Relaxed structures: Ta3NbC4

Biaxial strain was applied to Ta3NbC4 in the (001) plane. Positive strain is tensile. Indices refer to the conventional cell of the ordered crystal (Cmmm). On the cubic axes of the simpler crystal in which Nb and Ta aren't told apart, (001) is of the type {110}. The atoms and the rest of the lattice relaxed, so that the only stress is the imposed one.

Ta3NbC4 (Cmmm), +1% biaxial strain in the (001) plane, relaxed in PBEsol (GPAW):
{"group": "Cmmm", "cell": {"a": 6.347, "b": 8.965, "c": 3.126}, "sites": [["C", "4g", 0.2481, 0.5, 0], ["C", "4j", 0, 0.251, 0.5], ["Nb", "2d", 0, 0, 0.5], ["Ta", "2c", 0, 0.5, 0.5], ["Ta", "4e", 0.25, 0.25, 0]]}

Ta3NbC4 (Cmmm), +2% biaxial strain in the (001) plane, relaxed in PBEsol (GPAW):
{"group": "Cmmm", "cell": {"a": 6.41, "b": 9.053, "c": 3.106}, "sites": [["C", "4g", 0.2479, 0.5, 0], ["C", "4j", 0, 0.2511, 0.5], ["Nb", "2d", 0, 0, 0.5], ["Ta", "2c", 0, 0.5, 0.5], ["Ta", "4e", 0.25, 0.25, 0]]}

Ta3NbC4 (Cmmm), +3% biaxial strain in the (001) plane, relaxed in PBEsol (GPAW):
{"group": "Cmmm", "cell": {"a": 6.473, "b": 9.142, "c": 3.088}, "sites": [["C", "4g", 0.2478, 0.5, 0], ["C", "4j", 0, 0.2513, 0.5], ["Nb", "2d", 0, 0, 0.5], ["Ta", "2c", 0, 0.5, 0.5], ["Ta", "4e", 0.25, 0.25, 0]]}

Ta3NbC4 (Cmmm), +3% biaxial strain in the (001) plane, other dimensions held, relaxed in PBEsol (GPAW):
{"group": "Cmmm", "cell": {"a": 6.473, "b": 9.142, "c": 3.146}, "sites": [["C", "4g", 0.2476, 0.5, 0], ["C", "4j", 0, 0.2513, 0.5], ["Nb", "2d", 0, 0, 0.5], ["Ta", "2c", 0, 0.5, 0.5], ["Ta", "4e", 0.25, 0.25, 0]]}
